Relaxed structures: BaCd2As2

Films of BaCd2As2 with (10-11) faces were cut to different thicknesses. Each has the bulk's composition, and bare surfaces. Indices refer to the conventional cell of the ordered crystal (P-3m1). The in-plane lattice was held at the bulk's, and all atoms relaxed.

BaCd2As2 (P-3m1), relaxed in r2SCAN+D3(BJ)-ATM:
{"group": "P-3m1", "cell": {"a": 4.524, "c": 7.695}, "sites": [["As", "2d", "1/3", "2/3", 0.2636], ["Ba", "1a", 0, 0, 0], ["Cd", "2d", "1/3", "2/3", 0.6293]]}

The (10-11) surface of BaCd2As2 (P-3m1), 6.9 Å film, relaxed in r2SCAN:
10
Lattice="4.5467 0 0 -2.2734 8.6811 0 0 0 19.2747" pbc="T T F"
As 0 7.365 6.404
Cd 2.273 7.616 7.74
Ba 2.273 1.716 7.846
Cd 0 5.55 8.249
As 2.273 4.637 9.409
As 0 0.778 9.866
Cd 0 8.545 11.026
Ba 0 3.698 11.429
Cd 2.273 6.48 11.534
As 0 6.73 12.87

The (10-11) surface of BaCd2As2 (P-3m1), 6.9 Å film, relaxed in PBEsol:
10
Lattice="4.4965 0 0 -2.2483 8.5402 0 0 0 19.2747" pbc="T T F"
As 0 7.232 6.406
Cd 2.248 7.478 7.766
Ba 2.248 1.672 7.864
Cd 0 5.447 8.259
As 2.248 4.553 9.422
As 0 0.773 9.852
Cd 0 8.42 11.015
Ba 0 3.654 11.411
Cd 2.248 6.388 11.509
As 0 6.635 12.869

The (10-11) surface of BaCd2As2 (P-3m1), 10.4 Å film, relaxed in r2SCAN:
15
Lattice="4.5467 0 0 -2.2734 8.6811 0 0 0 22.7404" pbc="T T F"
As 0 7.479 6.337
Cd 2.273 7.571 7.679
Ba 2.273 1.624 7.987
Cd 0 5.549 8.08
As 2.273 4.673 9.246
As 0 0.571 10.016
Cd 2.273 6.696 11.099
Ba 0 3.61 11.37
Cd 2.273 0.523 11.641
As 0 6.648 12.724
As 2.273 2.546 13.494
Cd 0 1.671 14.66
Ba 2.273 5.595 14.753
Cd 0 8.33 15.061
As 2.273 8.421 16.404

The (10-11) surface of BaCd2As2 (P-3m1), 10.4 Å film, relaxed in PBEsol:
15
Lattice="4.4965 0 0 -2.2483 8.5402 0 0 0 22.7404" pbc="T T F"
As 0 7.333 6.375
Cd 2.248 7.419 7.747
Ba 2.248 1.576 8.019
Cd 0 5.424 8.117
As 2.248 4.565 9.286
As 0 0.562 10.023
Cd 2.248 6.572 11.114
Ba 0 3.551 11.37
Cd 2.248 0.53 11.626
As 0 6.54 12.718
As 2.248 2.537 13.454
Cd 0 1.678 14.623
Ba 2.248 5.525 14.721
Cd 0 8.223 14.994
As 2.248 8.309 16.365

The (10-11) surface of BaCd2As2 (P-3m1), 13.9 Å film, relaxed in r2SCAN:
20
Lattice="4.5467 0 0 -2.2734 8.6811 0 0 0 26.2062" pbc="T T F"
As 0 7.438 6.327
Cd 2.273 7.575 7.654
Ba 2.273 1.653 7.912
Cd 0 5.546 8.118
As 2.273 4.665 9.284
As 0 0.606 9.928
Cd 2.273 6.722 11.102
Ba 0 3.578 11.397
Cd 2.273 0.49 11.508
As 0 6.655 12.68
As 2.273 2.369 13.526
Cd 0 8.534 14.698
Ba 2.273 5.446 14.809
Cd 0 2.302 15.104
As 2.273 8.418 16.278
As 0 4.359 16.923
Cd 2.273 3.478 18.089
Ba 0 7.371 18.294
Cd 0 1.449 18.552
As 2.273 1.585 19.879

The (10-11) surface of BaCd2As2 (P-3m1), 13.9 Å film, relaxed in PBEsol:
20
Lattice="4.4965 0 0 -2.2483 8.5402 0 0 0 26.2062" pbc="T T F"
As 0 7.283 6.387
Cd 2.248 7.414 7.742
Ba 2.248 1.596 7.966
Cd 0 5.41 8.173
As 2.248 4.548 9.341
As 0 0.591 9.957
Cd 2.248 6.592 11.135
Ba 0 3.514 11.416
Cd 2.248 0.479 11.521
As 0 6.529 12.697
As 2.248 2.349 13.509
Cd 0 8.398 14.685
Ba 2.248 5.364 14.79
Cd 0 2.285 15.071
As 2.248 8.286 16.249
As 0 4.33 16.865
Cd 2.248 3.467 18.034
Ba 0 7.282 18.24
Cd 0 1.463 18.464
As 2.248 1.594 19.819

The (10-11) surface of BaCd2As2 (P-3m1), 13.9 Å film, relaxed in r2SCAN+D3(BJ)-ATM:
20
Lattice="4.5241 0 0 -2.262 8.6346 0 0 0 26.2062" pbc="T T F"
As 0 7.391 6.348
Cd 2.262 7.527 7.69
Ba 2.262 1.651 7.915
Cd 0 5.505 8.138
As 2.262 4.633 9.307
As 0 0.609 9.937
Cd 2.262 6.689 11.112
Ba 0 3.558 11.41
Cd 2.262 0.49 11.511
As 0 6.618 12.684
As 2.262 2.358 13.522
Cd 0 8.485 14.696
Ba 2.262 5.417 14.796
Cd 0 2.286 15.094
As 2.262 8.367 16.269
As 0 4.343 16.899
Cd 2.262 3.47 18.068
Ba 0 7.324 18.291
Cd 0 1.449 18.516
As 2.262 1.584 19.858
